Relaxed structures: BaZnO2

Hydrostatic pressure was applied to BaZnO2. The atoms and the lattice relaxed at each pressure.

BaZnO2 (R-3m), relaxed in PBEsol (VASP):
{"group": "R-3m", "cell": {"a": 4.072, "c": 18.139}, "sites": [["Ba", "3a", 0, 0, 0], ["O", "6c", 0, 0, 0.4036], ["Zn", "3b", 0, 0, 0.5]]}

BaZnO2 (R-3m), at 1 GPa, relaxed in PBEsol (VASP):
{"group": "R-3m", "cell": {"a": 4.036, "c": 18.123}, "sites": [["Ba", "3a", 0, 0, 0], ["O", "6c", 0, 0, 0.4037], ["Zn", "3b", 0, 0, 0.5]]}

BaZnO2 (R-3m), at 1 GPa, relaxed in r2SCAN (VASP):
{"group": "R-3m", "cell": {"a": 4.063, "c": 18.314}, "sites": [["Ba", "3a", 0, 0, 0], ["O", "6c", 0, 0, 0.4045], ["Zn", "3b", 0, 0, 0.5]]}

BaZnO2 (R-3m), at 2 GPa, relaxed in PBEsol (VASP):
{"group": "R-3m", "cell": {"a": 4.001, "c": 18.114}, "sites": [["Ba", "3a", 0, 0, 0], ["O", "6c", 0, 0, 0.4038], ["Zn", "3b", 0, 0, 0.5]]}

BaZnO2 (R-3m), at 2 GPa, relaxed in r2SCAN (VASP):
{"group": "R-3m", "cell": {"a": 4.028, "c": 18.308}, "sites": [["Ba", "3a", 0, 0, 0], ["O", "6c", 0, 0, 0.4046], ["Zn", "3b", 0, 0, 0.5]]}

BaZnO2 (R-3m), at 3 GPa, relaxed in PBEsol (VASP):
{"group": "R-3m", "cell": {"a": 3.969, "c": 18.112}, "sites": [["Ba", "3a", 0, 0, 0], ["O", "6c", 0, 0, 0.4039], ["Zn", "3b", 0, 0, 0.5]]}

BaZnO2 (R-3m), at 3 GPa, relaxed in r2SCAN (VASP):
{"group": "R-3m", "cell": {"a": 3.995, "c": 18.306}, "sites": [["Ba", "3a", 0, 0, 0], ["O", "6c", 0, 0, 0.4048], ["Zn", "3b", 0, 0, 0.5]]}
